Relaxed structures: ScInAl2N4

One point defect at a time was put into ScInAl2N4: N vacancy (site 1 of 4); Al vacancy (site 1 of 2). The perfect cell has 32 atoms. Its lattice was held, and the atoms relaxed.

A neutral N vacancy (site 1 of 4) in ScInAl2N4 (Pmm2), 32-atom cell, relaxed in r2SCAN:
{"group": "Fmm2", "cell": {"a": 8.812, "b": 12.085, "c": 12.244}, "sites": [["Al", "8b", 0.25, 0.25, 0.4947], ["Al", "8c", 0, 0.1253, 0.3755], ["Al", "8c", 0, 0.1349, 0.8714], ["Al", "8d", 0.2276, 0, 0.4968], ["In", "8c", 0, 0.114, 0.1121], ["In", "8c", 0, 0.1293, 0.6258], ["N", "4a", 0, 0, 0.2713], ["N", "4a", 0, 0, 0.489], ["N", "4a", 0, 0, 0.778], ["N", "8c", 0, 0.2457, 0.2631], ["N", "8c", 0, 0.2496, 0.9859], ["N", "16e", 0.245, 0.1246, 0.8881], ["N", "16e", 0.2464, 0.1242, 0.6136], ["Sc", "8b", 0.25, 0.25, 0.2514], ["Sc", "8d", 0.2493, 0, 0.7572]]}

A neutral N vacancy (site 1 of 4) in ScInAl2N4 (Pmm2), 32-atom cell, relaxed in PBEsol:
{"group": "Fmm2", "cell": {"a": 8.784, "b": 12.087, "c": 12.224}, "sites": [["Al", "8b", 0.25, 0.25, 0.4948], ["Al", "8c", 0, 0.1253, 0.3754], ["Al", "8c", 0, 0.1343, 0.8717], ["Al", "8d", 0.2285, 0, 0.4967], ["In", "8c", 0, 0.1142, 0.1125], ["In", "8c", 0, 0.129, 0.6264], ["N", "4a", 0, 0, 0.2712], ["N", "4a", 0, 0, 0.4887], ["N", "4a", 0, 0, 0.7779], ["N", "8c", 0, 0.2454, 0.2633], ["N", "8c", 0, 0.25, 0.9861], ["N", "16e", 0.2448, 0.1246, 0.8872], ["N", "16e", 0.2468, 0.1241, 0.614], ["Sc", "8b", 0.25, 0.25, 0.2513], ["Sc", "8d", 0.2495, 0, 0.7568]]}

A neutral Al vacancy (site 1 of 2) in ScInAl2N4 (Pmm2), 32-atom cell, relaxed in r2SCAN:
{"group": "Fmm2", "cell": {"a": 8.812, "b": 12.085, "c": 12.244}, "sites": [["Al", "4a", 0, 0, 0.5029], ["Al", "8c", 0, 0.2499, 0.0027], ["Al", "16e", 0.2461, 0.1235, 0.1186], ["In", "4a", 0, 0, 0.2414], ["In", "4a", 0, 0, 0.7533], ["In", "8c", 0, 0.2498, 0.2488], ["N", "8b", 0.25, 0.25, 0.008], ["N", "8b", 0.25, 0.25, 0.237], ["N", "8c", 0, 0.125, 0.3894], ["N", "8c", 0, 0.125, 0.6127], ["N", "8c", 0, 0.1349, 0.1173], ["N", "8c", 0, 0.1367, 0.8821], ["N", "8d", 0.2322, 0, 0.5089], ["N", "8d", 0.2493, 0, 0.2385], ["Sc", "16e", 0.2465, 0.1233, 0.8834]]}

A neutral Al vacancy (site 1 of 2) in ScInAl2N4 (Pmm2), 32-atom cell, relaxed in PBEsol:
{"group": "Fmm2", "cell": {"a": 8.784, "b": 12.087, "c": 12.224}, "sites": [["Al", "4a", 0, 0, 0.5025], ["Al", "8c", 0, 0.2497, 0.0024], ["Al", "16e", 0.2462, 0.1235, 0.1186], ["In", "4a", 0, 0, 0.2417], ["In", "4a", 0, 0, 0.7544], ["In", "8c", 0, 0.2498, 0.2492], ["N", "8b", 0.25, 0.25, 0.0072], ["N", "8b", 0.25, 0.25, 0.2373], ["N", "8c", 0, 0.1249, 0.613], ["N", "8c", 0, 0.1251, 0.3897], ["N", "8c", 0, 0.1347, 0.1173], ["N", "8c", 0, 0.1362, 0.8827], ["N", "8d", 0.2329, 0, 0.5079], ["N", "8d", 0.2495, 0, 0.2389], ["Sc", "16e", 0.2466, 0.1233, 0.8831]]}
